Relaxed structures: TaNbC2

Superlattices of TaNbC2 and HfNbC2 were built with (0001) interfaces. Each has n planes of Ta and then n of Hf, and n was varied. Each stands free: its atoms and lattice relaxed, so the two kinds of layer share one in-plane lattice. The two pure crystals are given unstrained, in the same structure.

HfTaNb2C4 (P-6m2), 2 + 2 superlattice, relaxed in PBE (VASP):
{"group": "P-6m2", "cell": {"a": 3.743, "c": 17.904}, "sites": [["C", "1a", 0, 0, 0], ["C", "1b", 0, 0, 0.5], ["C", "2g", 0, 0, 0.2534], ["C", "2h", "1/3", "2/3", 0.1266], ["C", "2h", "1/3", "2/3", 0.3767], ["Hf", "2g", 0, 0, 0.1269], ["Nb", "1c", "1/3", "2/3", 0], ["Nb", "1d", "1/3", "2/3", 0.5], ["Nb", "2h", "1/3", "2/3", 0.2533], ["Ta", "2g", 0, 0, 0.3765]]}

HfNbC2 (P-6m2), relaxed in PBE (VASP):
{"group": "P-6m2", "cell": {"a": 3.777, "c": 4.522}, "sites": [["C", "1a", 0, 0, 0], ["C", "1d", "1/3", "2/3", 0.5], ["Hf", "1c", "1/3", "2/3", 0], ["Nb", "1b", 0, 0, 0.5]]}
